Relaxed structures: InSe

The crystal structure of InSe was changed from I4/mcm to rocksalt, Pm-3m, wurtzite or NiAs type. The composition was held, and the atoms and the lattice relaxed within each structure's symmetry.

InSe (Pm-3m), unstable to distortion according to a learned potential, relaxed in PBEsol (VASP):
{"group": "Pm-3m", "cell": {"a": 3.56}, "sites": [["In", "1a", 0, 0, 0], ["Se", "1b", 0.5, 0.5, 0.5]]}

InSe (P63mc), unstable to distortion according to a learned potential, relaxed in PBEsol (VASP):
{"group": "P6_3mc", "cell": {"a": 4.104, "c": 8.442}, "sites": [["In", "2b", "1/3", "2/3", 0.0201], ["Se", "2b", "1/3", "2/3", 0.3559]]}

InSe (P63/mmc), unstable to distortion according to a learned potential, relaxed in PBEsol (VASP):
{"group": "P6_3/mmc", "cell": {"a": 3.973, "c": 7.219}, "sites": [["In", "2a", 0, 0, 0], ["Se", "2c", "1/3", "2/3", 0.25]]}
